Orthorhombic HgInNiO4 from first principles

The starting structure is that of ZnFeGaO4 (Imma), with Fe replaced by Ni, Ga replaced by In, and Zn replaced by Hg.

Method
VASP relaxed the atoms and the lattice in PBE+U, with PBE PAW potentials (O, Ni_pv, In_d, Hg), a 520 eV cutoff, Gaussian smearing of 0.05 eV, U = 6.2 eV on Ni d and 5×5×5 k-points along the computed cell's own vectors. r2SCAN was run once at that geometry, with no U, from the same starting spins. The spins are collinear and spin–orbit coupling is left out, so no moment has an orbital part. An atom's moment is the part within a sphere round it, so the atoms' moments needn't add up to the cell's. In a test, such moments on V to Ni lay typically 0.2 to 0.4 μB from measured ordered moments. In a test, a search of spin orders like the one below ended with antiparallel spins for three in four known antiferromagnets, and with parallel ones for seven in eight ferromagnets.

Computing times, on virtual CPUs of a shared Intel Xeon server
Method | k-points | Work | Runs | Total CPU time
PBE+U (VASP) | 5×5×5 | 1 cell of 14 atoms, relaxed | 20 | 27 h
r2SCAN (VASP) | 5×5×5 | 1 cell of 14 atoms, fixed geometry | 1 | 32 min
A total includes any relaxation, mostly from another method's geometry, and further runs for band edges, spin states, other properties or references, whose cells and meshes can differ.

In a metal, r2SCAN tends to overstate moments. The PBE+U formation energy is against the pure elements, each relaxed by the same method but with no U on Ni. It includes the fitted corrections of Wang et al. (2021) that the Materials Project uses: −0.687 eV for each O and −2.541 eV for each Ni. In a test on known compounds, such values lay typically 0.05 eV per atom from measured enthalpies, and over 0.18 in one case of ten. It doesn't show whether the crystal is stable against other compounds.

Results
Net spin moment of the 14-atom cell: PBE+U gives 2.00 μB, r2SCAN gives 2.00 μB
Formation energy: PBE+U gives −1.189 eV/atom
Volume: PBE+U gives 13.31 Å³ per atom

In PBE+U the state given has parallel spins, and no gap or one of under 0.1 eV. Its spins started with sizes of 1 μB on Ni. The crystal was first relaxed from a start with parallel spins, and two other patterns of signs were then tried at that geometry. The first state is the one given. The nearest other had antiparallel spins that cancel, and lay 31 meV per atom of Ni above it. An order that wasn't tried may lie lower. The same was done from high starting moments on Ni, which ended 68 meV per atom higher, with up to 2.1 μB on Ni. The relaxation kept the symmetry of the atoms and their starting spins. Any distortions of under 0.02 Å were then averaged out.

Structure
The crystal is orthorhombic (Imma). Its 14-atom cell in fractional coordinates:
a, b, c = 6.391, 6.391, 6.391 Å; α, β, γ = 117.74°, 120.85°, 91.25°
O 0.2572 0.7112 0.9539
O 0.2572 0.3033 0.5461
O 0.7428 0.2888 0.0461
O 0.7428 0.6967 0.4539
O 0.246 0.7219 0.5241
O 0.6978 0.7219 0.9759
O 0.754 0.2781 0.4759
O 0.3022 0.2781 0.0241
Ni 0.5 0.5 0
Ni 0 0.5 0.5
In 0.5 0.5 0.5
In 0.5 0 0
Hg 0.136 0.886 0.25
Hg 0.864 0.114 0.75

Spin moments in μB, in the same order of atoms:
PBE+U: −0.11 −0.11 −0.11 −0.11 −0.11 −0.11 −0.11 −0.11 1.50 1.50 0.01 0.01 −0.02 −0.02
r2SCAN: 0.01 0.01 0.01 0.01 −0.05 −0.05 −0.05 −0.05 1.04 1.04 0.01 0.01 0.01 0.01